Relaxed structures: Pt2Cu3Al2

Films of Pt2Cu3Al2 with (11-20) faces were cut to different thicknesses. Each has the bulk's composition, and bare surfaces. The in-plane lattice was held at the bulk's, and all atoms relaxed.

The (11-20) surface of Pt2Cu3Al2 (R3m), 4.1 Å film, relaxed in r2SCAN:
21
Lattice="14.5411 -0.002 0 -0.5247 4.7584 0 0 0 15.7523" pbc="T T F"
Al 8.097 1.584 6.399
Pt 6.074 3.014 6.445
Al 11.981 3.713 6.465
Pt 1.956 1.115 6.606
Cu 3.715 4.493 6.619
Cu 10.32 0.256 6.658
Cu 14.201 2.468 6.651
Cu 14.443 0.01 7.876
Pt 6.257 0.671 7.876
Al 12.288 1.357 7.876
Cu 4.001 2.182 7.876
Cu 10.032 2.615 7.876
Pt 1.712 3.494 7.876
Al 7.825 3.945 7.876
Cu 10.32 0.256 9.095
Pt 1.956 1.115 9.147
Cu 14.201 2.468 9.102
Cu 3.715 4.493 9.133
Pt 6.074 3.014 9.307
Al 11.981 3.713 9.287
Al 8.097 1.584 9.354

The (11-20) surface of Pt2Cu3Al2 (R3m), 4.1 Å film, relaxed in PBEsol:
21
Lattice="14.4977 0 0 -0.5225 4.7384 0 0 0 15.7523" pbc="T T F"
Al 8.062 1.589 6.373
Pt 6.036 3.032 6.469
Al 11.953 3.693 6.454
Pt 1.949 1.093 6.602
Cu 3.701 4.475 6.627
Cu 10.293 0.266 6.658
Cu 14.172 2.441 6.653
Pt 6.232 0.688 7.876
Al 12.26 1.346 7.876
Cu 3.978 2.158 7.876
Cu 10.006 2.604 7.876
Pt 1.71 3.465 7.876
Al 7.819 3.947 7.876
Cu 13.885 4.738 7.876
Cu 10.293 0.266 9.094
Pt 1.949 1.093 9.15
Cu 14.172 2.441 9.099
Cu 3.701 4.475 9.126
Pt 6.036 3.032 9.284
Al 11.953 3.693 9.299
Al 8.062 1.589 9.379

The (11-20) surface of Pt2Cu3Al2 (R3m), 5.5 Å film, relaxed in r2SCAN:
28
Lattice="14.5411 -0.002 0 -0.5247 4.7584 0 0 0 17.1285" pbc="T T F"
Al 8.087 1.544 6.42
Pt 6.034 2.962 6.503
Pt 1.935 1.118 6.582
Al 12.038 3.781 6.584
Cu 3.673 4.432 6.628
Cu 14.233 2.545 6.708
Cu 10.325 0.266 6.806
Al 12.311 1.408 7.707
Cu 10.054 2.627 7.736
Cu 14.461 0.106 7.825
Pt 6.238 0.617 7.78
Cu 3.964 2.085 7.812
Al 7.849 3.925 7.784
Pt 1.716 3.498 7.855
Pt 1.978 1.119 9.273
Al 8.112 1.546 9.345
Cu 14.199 2.486 9.304
Pt 5.975 2.996 9.349
Cu 3.701 4.464 9.317
Cu 10.316 0.248 9.393
Al 12.049 3.787 9.421
Cu 10.063 2.646 10.323
Cu 14.496 0.165 10.42
Al 12.3 1.402 10.545
Cu 3.935 2.053 10.5
Pt 1.673 3.497 10.547
Pt 6.297 0.583 10.625
Al 7.825 3.923 10.709

The (11-20) surface of Pt2Cu3Al2 (R3m), 5.5 Å film, relaxed in PBEsol:
28
Lattice="14.4977 0 0 -0.5225 4.7384 0 0 0 17.1285" pbc="T T F"
Al 8.056 1.551 6.396
Pt 6 2.977 6.525
Pt 1.929 1.096 6.601
Al 12.007 3.761 6.56
Cu 14.195 2.514 6.713
Cu 3.664 4.416 6.653
Cu 10.3 0.273 6.808
Al 12.277 1.398 7.721
Cu 10.026 2.622 7.735
Cu 14.417 0.089 7.833
Pt 6.219 0.635 7.79
Cu 3.95 2.074 7.824
Al 7.837 3.926 7.789
Pt 1.708 3.467 7.859
Pt 1.969 1.098 9.269
Al 8.098 1.557 9.34
Cu 14.156 2.458 9.296
Pt 5.958 3.004 9.338
Cu 3.689 4.443 9.304
Cu 10.288 0.253 9.393
Al 12.015 3.767 9.407
Cu 10.039 2.643 10.321
Cu 14.456 0.145 10.415
Cu 3.925 2.047 10.475
Pt 1.668 3.466 10.528
Pt 6.261 0.608 10.603
Al 12.268 1.392 10.568
Al 7.795 3.92 10.733

The (11-20) surface of Pt2Cu3Al2 (R3m), 6.9 Å film, relaxed in r2SCAN:
35
Lattice="14.5411 -0.002 0 -0.5247 4.7584 0 0 0 18.5047" pbc="T T F"
Al 8.099 1.573 6.29
Pt 6.052 2.985 6.422
Al 12.023 3.74 6.465
Cu 10.329 0.283 6.716
Pt 1.947 1.097 6.679
Cu 14.201 2.472 6.718
Cu 3.694 4.454 6.66
Al 7.854 3.962 7.714
Pt 6.27 0.67 7.767
Al 12.282 1.363 7.782
Cu 3.994 2.132 7.831
Cu 10.046 2.643 7.777
Pt 1.699 3.475 7.849
Cu 14.428 0.033 7.857
Cu 10.313 0.257 9.252
Pt 1.963 1.093 9.252
Al 8.169 1.63 9.252
Cu 14.169 2.459 9.252
Pt 6.025 3.075 9.252
Al 11.974 3.728 9.252
Cu 3.717 4.472 9.252
Cu 14.428 0.033 10.648
Pt 6.27 0.67 10.737
Al 12.282 1.363 10.722
Cu 3.994 2.132 10.674
Cu 10.046 2.643 10.728
Pt 1.699 3.475 10.656
Al 7.854 3.962 10.79
Cu 10.329 0.283 11.789
Pt 1.947 1.097 11.826
Cu 14.201 2.472 11.786
Cu 3.694 4.454 11.845
Al 12.023 3.74 12.039
Pt 6.052 2.985 12.082
Al 8.099 1.573 12.214

The (11-20) surface of Pt2Cu3Al2 (R3m), 6.9 Å film, relaxed in PBEsol:
35
Lattice="14.4977 0 0 -0.5225 4.7384 0 0 0 18.5047" pbc="T T F"
Al 8.055 1.567 6.267
Al 11.998 3.729 6.442
Pt 6.004 2.991 6.464
Cu 10.302 0.297 6.712
Pt 1.942 1.083 6.685
Cu 14.171 2.45 6.721
Cu 3.682 4.434 6.681
Al 7.844 3.957 7.715
Pt 6.248 0.676 7.792
Al 12.251 1.358 7.778
Cu 10.025 2.64 7.768
Cu 14.39 0.028 7.866
Cu 3.971 2.112 7.86
Pt 1.692 3.451 7.861
Cu 10.29 0.254 9.252
Pt 1.949 1.08 9.252
Al 8.163 1.634 9.252
Cu 14.129 2.444 9.252
Pt 6.006 3.062 9.252
Al 11.942 3.712 9.252
Cu 3.702 4.452 9.252
Cu 14.39 0.028 10.639
Cu 3.971 2.112 10.645
Pt 1.692 3.451 10.643
Pt 6.248 0.676 10.713
Al 12.251 1.358 10.726
Cu 10.025 2.64 10.736
Al 7.844 3.957 10.79
Cu 10.302 0.297 11.793
Pt 1.942 1.083 11.82
Cu 14.171 2.45 11.784
Cu 3.682 4.434 11.824
Pt 6.004 2.991 12.041
Al 11.998 3.729 12.063
Al 8.055 1.567 12.238
